Relaxed structures: ScSb

The crystal structure of ScSb was changed from rocksalt to NiAs type or wurtzite. The composition was held, and the atoms and the lattice relaxed within each structure's symmetry.

ScSb (Fm-3m), relaxed in r2SCAN (our DFT code):
{"group": "Fm-3m", "cell": {"a": 5.882}, "sites": [["Sb", "4a", 0, 0, 0], ["Sc", "4b", 0, 0, 0.5]]}

ScSb (Fm-3m), relaxed in r2SCAN+D3(BJ)-ATM+SOC (our DFT code):
{"group": "Fm-3m", "cell": {"a": 5.852}, "sites": [["Sb", "4a", 0, 0, 0], ["Sc", "4b", 0, 0, 0.5]]}

ScSb (Fm-3m), relaxed in MS1 (VASP):
{"group": "Fm-3m", "cell": {"a": 5.881}, "sites": [["Sb", "4a", 0, 0, 0], ["Sc", "4b", 0, 0, 0.5]]}

ScSb (Fm-3m), relaxed in HISS (our DFT code):
{"group": "Fm-3m", "cell": {"a": 5.87}, "sites": [["Sb", "4a", 0, 0, 0], ["Sc", "4b", 0, 0, 0.5]]}

ScSb (Fm-3m), relaxed in vdW-DF2 (SIESTA):
{"group": "Fm-3m", "cell": {"a": 6.05}, "sites": [["Sb", "4a", 0, 0, 0], ["Sc", "4b", 0, 0, 0.5]]}

ScSb (P63/mmc), started as NiAs type, relaxed in r2SCAN+D3(BJ)-ATM+SOC (our DFT code):
{"group": "P6_3/mmc", "cell": {"a": 4.131, "c": 6.926}, "sites": [["Sb", "2c", "1/3", "2/3", 0.25], ["Sc", "2a", 0, 0, 0]]}

ScSb (P63/mmc), started as NiAs type, relaxed in MS1 (VASP):
{"group": "P6_3/mmc", "cell": {"a": 4.166, "c": 6.952}, "sites": [["Sb", "2c", "1/3", "2/3", 0.25], ["Sc", "2a", 0, 0, 0]]}

ScSb (P63/mmc), started as NiAs type, relaxed in HISS (our DFT code):
{"group": "P6_3/mmc", "cell": {"a": 4.155, "c": 6.913}, "sites": [["Sb", "2c", "1/3", "2/3", 0.25], ["Sc", "2a", 0, 0, 0]]}

ScSb (P63/mmc), started as NiAs type, relaxed in vdW-DF2 (SIESTA):
{"group": "P6_3/mmc", "cell": {"a": 4.294, "c": 7.063}, "sites": [["Sb", "2c", "1/3", "2/3", 0.25], ["Sc", "2a", 0, 0, 0]]}

ScSb (P63/mmc), started as wurtzite, relaxed in r2SCAN (our DFT code):
{"group": "P6_3/mmc", "cell": {"a": 5.001, "c": 5.796}, "sites": [["Sb", "2c", "1/3", "2/3", 0.25], ["Sc", "2d", "1/3", "2/3", 0.75]]}

ScSb (P63/mmc), started as wurtzite, relaxed in PBEsol (VASP):
{"group": "P6_3/mmc", "cell": {"a": 4.957, "c": 5.724}, "sites": [["Sb", "2c", "1/3", "2/3", 0.25], ["Sc", "2d", "1/3", "2/3", 0.75]]}

ScSb (P63/mmc), started as wurtzite, relaxed in LDA (Quantum ESPRESSO):
{"group": "P6_3/mmc", "cell": {"a": 4.895, "c": 5.654}, "sites": [["Sb", "2c", "1/3", "2/3", 0.25], ["Sc", "2d", "1/3", "2/3", 0.75]]}

ScSb (P63/mmc), started as wurtzite, relaxed in r2SCAN+D3(BJ)-ATM+SOC (our DFT code):
{"group": "P6_3/mmc", "cell": {"a": 4.975, "c": 5.772}, "sites": [["Sb", "2c", "1/3", "2/3", 0.25], ["Sc", "2d", "1/3", "2/3", 0.75]]}

ScSb (P63/mmc), started as wurtzite, relaxed in MS1 (VASP):
{"group": "P6_3/mmc", "cell": {"a": 5.03, "c": 5.808}, "sites": [["Sb", "2c", "1/3", "2/3", 0.25], ["Sc", "2d", "1/3", "2/3", 0.75]]}

ScSb (P63/mmc), started as wurtzite, relaxed in HISS (our DFT code):
{"group": "P6_3/mmc", "cell": {"a": 5.005, "c": 5.784}, "sites": [["Sb", "2c", "1/3", "2/3", 0.25], ["Sc", "2d", "1/3", "2/3", 0.75]]}

ScSb (P63/mmc), started as wurtzite, relaxed in HSE06 (our DFT code):
{"group": "P6_3/mmc", "cell": {"a": 5.005, "c": 5.785}, "sites": [["Sb", "2c", "1/3", "2/3", 0.25], ["Sc", "2d", "1/3", "2/3", 0.75]]}

ScSb (P63/mmc), started as wurtzite, relaxed in vdW-DF2 (SIESTA):
{"group": "P6_3/mmc", "cell": {"a": 5.096, "c": 5.983}, "sites": [["Sb", "2c", "1/3", "2/3", 0.25], ["Sc", "2d", "1/3", "2/3", 0.75]]}
